Relaxed structures: MgF2

One point defect at a time was put into strained MgF2: F vacancy; Mg vacancy; F interstitial. The perfect cell has 24 atoms. Its lattice was held, and the atoms relaxed.

A neutral F vacancy in MgF2 (P42/mnm), under -2.4% of biaxial strain in the (001) plane, 24-atom cell, spin-polarized, relaxed in PBEsol (VASP):
{"group": "Imm2", "cell": {"a": 6.384, "b": 12.425, "c": 6.384}, "sites": [["F", "2a", 0, 0, 0.693], ["F", "2b", 0, 0.5, 0.3038], ["F", "2b", 0, 0.5, 0.696], ["F", "4d", 0, 0.25, 0.6961], ["F", "4d", 0, 0.2516, 0.3039], ["F", "8e", 0.1958, 0.1248, 0.0009], ["F", "8e", 0.1962, 0.3749, 0.9988], ["Mg", "2a", 0, 0, 0.0051], ["Mg", "2b", 0, 0.5, 0.9998], ["Mg", "4d", 0, 0.1258, 0.499], ["Mg", "4d", 0, 0.2499, 0.0001], ["Mg", "4d", 0, 0.3754, 0.5009]]}

A neutral Mg vacancy in MgF2 (P42/mnm), under -2.4% of biaxial strain in the (001) plane, 24-atom cell, spin-polarized, relaxed in PBEsol (VASP):
{"group": "Immm", "cell": {"a": 6.384, "b": 6.384, "c": 12.425}, "sites": [["F", "4e", 0.1984, 0, 0], ["F", "4f", 0.1666, 0, 0.5], ["F", "8l", 0, 0.2987, 0.1346], ["F", "8l", 0, 0.3034, 0.3742], ["F", "8m", 0.1965, 0, 0.2452], ["Mg", "2b", 0, 0.5, 0.5], ["Mg", "4i", 0, 0, 0.1201], ["Mg", "4i", 0, 0, 0.3654], ["Mg", "4j", 0, 0.5, 0.2499]]}

A neutral F interstitial in MgF2 (P42/mnm), under -2.4% of biaxial strain in the (001) plane, 24-atom cell, spin-polarized, relaxed in PBEsol (VASP):
25
Lattice="-4.5144 4.5144 0 -4.5144 -4.5144 0 4.5144 0 6.2127" pbc="T T T"
F -3.224 1.308 0.004
F -5.877 3.076 0.025
F -4.123 -1.582 1.029
Mg -2.246 -2.337 1.534
F -5.37 0.791 1.533
F -0.888 0.819 1.535
Mg -2.267 2.197 1.535
F -3.637 3.564 1.534
F -3.003 -0.463 2.043
F -3.138 -3.228 3.044
Mg 0.008 -0.108 3.071
F -1.381 3.159 3.064
F -1.223 -1.608 3.166
Mg -4.571 0.07 3.174
F -3.244 1.516 3.183
F -0.882 0.882 4.524
Mg -2.355 -2.358 4.631
F -3.732 -0.991 4.611
F 0.916 -0.858 4.67
Mg -2.224 2.286 4.651
F -0.946 -3.695 4.759
F -1.589 -1.336 6.1
Mg -0.138 -0.015 6.108
F -2.973 1.153 6.116
Mg 0.039 4.438 6.21
